Relaxed structures: Cs2UBr6

Films of Cs2UBr6 with (111) faces were cut to different thicknesses. Each has the bulk's composition, and bare surfaces. The in-plane lattice was held at the bulk's, and all atoms relaxed.

Cs2UBr6 (Fm-3m), spin-polarized, relaxed in PBEsol (VASP):
{"group": "Fm-3m", "cell": {"a": 11.0}, "sites": [["Br", "24e", 0, 0, 0.2499], ["Cs", "8c", 0.25, 0.25, 0.25], ["U", "4a", 0, 0, 0]]}

The (111) surface of Cs2UBr6 (Fm-3m), 6.4 Å film, spin-polarized, relaxed in PBEsol (VASP):
9
Lattice="7.7781 0 0 -3.889 6.736 0 0 0 16.1754" pbc="T T F"
Br 3.889 0.01 6.509
Br 1.953 3.363 6.509
Br 5.825 3.363 6.509
Cs 0 0 6.741
U 0 4.491 8.088
Cs 3.889 2.245 9.435
Br 0 2.235 9.666
Br -1.953 5.619 9.666
Br 1.953 5.618 9.666

The (111) surface of Cs2UBr6 (Fm-3m), 12.7 Å film, spin-polarized, relaxed in PBEsol (VASP):
18
Lattice="7.7781 0 0 -3.889 6.736 0 0 0 22.5262" pbc="T T F"
Br 3.889 0.03 6.512
Br 1.971 3.353 6.512
Br 5.807 3.353 6.512
Cs 0 0 6.756
U 0 4.491 8.04
Cs 3.889 2.245 9.675
Br 0 2.265 9.674
Br -1.928 5.604 9.674
Br 1.928 5.604 9.674
Br 1.961 1.132 12.852
Br 5.817 1.132 12.852
Cs 0 4.491 12.851
Br 3.889 4.472 12.852
U 3.889 2.245 14.486
Cs 0 0 15.77
Br -1.918 3.383 16.014
Br 1.918 3.383 16.014
Br 0 6.706 16.014

The (111) surface of Cs2UBr6 (Fm-3m), 19.1 Å film, spin-polarized, relaxed in PBEsol (VASP):
27
Lattice="7.7781 0 0 -3.889 6.736 0 0 0 28.877" pbc="T T F"
Br 3.889 0.031 6.499
Br 1.971 3.353 6.499
Br 5.807 3.353 6.499
Cs 0 0 6.744
U 0 4.491 8.027
Cs 3.889 2.245 9.665
Br 0 2.265 9.662
Br -1.927 5.604 9.662
Br 1.928 5.604 9.662
Cs 0 4.491 12.837
Br 1.946 1.123 12.851
Br 5.833 1.123 12.851
Br 3.889 4.49 12.851
U 3.889 2.245 14.439
Cs 0 0 16.04
Br 3.889 0.001 16.026
Br 1.946 3.367 16.026
Br 5.833 3.367 16.026
Br 0 2.226 19.215
Cs 3.889 2.245 19.212
Br -1.961 5.623 19.215
Br 1.962 5.623 19.215
U 0 0 20.85
Cs 0 4.491 22.133
Br 1.971 1.138 22.378
Br 5.807 1.138 22.378
Br 3.889 4.46 22.378
